NiWNb2Mo4 (P4/mmm)

This crystal was modelled from TiTaMo2 (Fm-3m; itself made from TiWMo2 by substitution) by replacing Ta by Nb, then replacing Ti by Ni, then making a 1 + 1 superlattice of Ni and W (001) planes.

Method
Structure relaxed by PBE in our DFT code. Relaxed separately: the machine-learned potential PET-OMat-S.

Computing times, on virtual CPUs of a shared Intel Xeon (Granite Rapids) server
Method | k-points | One run
PBE (our DFT code) | 8×8×6 | 85 s on 1 CPU
r2SCAN (VASP) | 8×8×6 | not given
PET-OMat-S | n/a | under 1 s on 1 CPU
One run is the wall time to compute the 8-atom cell from scratch, at fixed geometry with those k-points, plus any analysis of its bands, orbitals and charges, which differs between methods.

The density of states is a broadened average over interpolated bands, and can be 20% or more from the value at the Fermi level itself. The properties listed below are for a state with no moment on Ni.

Structure
data_NiWNb2Mo4
_symmetry_space_group_name_H-M 'P4/mmm'
_symmetry_Int_Tables_number 123
_cell_length_a 4.485
_cell_length_b 4.485
_cell_length_c 6.305
_cell_angle_alpha 90
_cell_angle_beta 90
_cell_angle_gamma 90
loop_
_atom_site_label
_atom_site_fract_x
_atom_site_fract_y
_atom_site_fract_z
W1 0.5 0.5 0
Ni1 0 0 0.5
Mo1 0 0.5 0.2478
Nb1 0 0 0
Nb2 0.5 0.5 0.5

Properties
Formation energy (eV/atom): PBE gives 0.075, PET-OMat-S gives 0.074
Volume per atom (Å³): PBE gives 15.85, PET-OMat-S gives 15.88
Bulk modulus (GPa): PBE gives 226, PET-OMat-S gives 216
Density of states within 0.4 eV of E_F (states/eV per atom): PBE gives 1.00
Shear modulus (GPa): PBE gives 85, PET-OMat-S gives 75

It has no band gap in PBE.

Stability
At 0 K, PBE finds no imaginary vibration at the zone centre. In PBE it is unstable against its elements.